Relaxed structures: MgZnSnGeO6

Hydrostatic pressure was applied to MgZnSnGeO6. The atoms and the lattice relaxed at each pressure.

MgZnSnGeO6 (R3), at 2 GPa, relaxed in PBEsol (VASP):
{"group": "R3", "cell": {"a": 5.137, "c": 13.808}, "sites": [["Ge", "3a", 0, 0, 0.1517], ["Mg", "3a", 0, 0, 0.3593], ["O", "9b", 0.001, 0.3639, 0.4211], ["O", "9b", 0.0461, 0.6689, 0.9143], ["Sn", "3a", 0, 0, 0.8497], ["Zn", "3a", 0, 0, 0.6331]]}

MgZnSnGeO6 (R3), at 4 GPa, relaxed in PBEsol (VASP):
{"group": "R3", "cell": {"a": 5.122, "c": 13.732}, "sites": [["Ge", "3a", 0, 0, 0.1514], ["Mg", "3a", 0, 0, 0.3593], ["O", "9b", 0.0013, 0.364, 0.4207], ["O", "9b", 0.046, 0.6683, 0.9144], ["Sn", "3a", 0, 0, 0.8502], ["Zn", "3a", 0, 0, 0.6338]]}

MgZnSnGeO6 (R3), at 6 GPa, relaxed in PBEsol (VASP):
{"group": "R3", "cell": {"a": 5.108, "c": 13.657}, "sites": [["Ge", "3a", 0, 0, 0.1512], ["Mg", "3a", 0, 0, 0.3595], ["O", "9b", 0.0016, 0.3641, 0.4204], ["O", "9b", 0.0458, 0.6677, 0.9144], ["Sn", "3a", 0, 0, 0.8506], ["Zn", "3a", 0, 0, 0.6343]]}
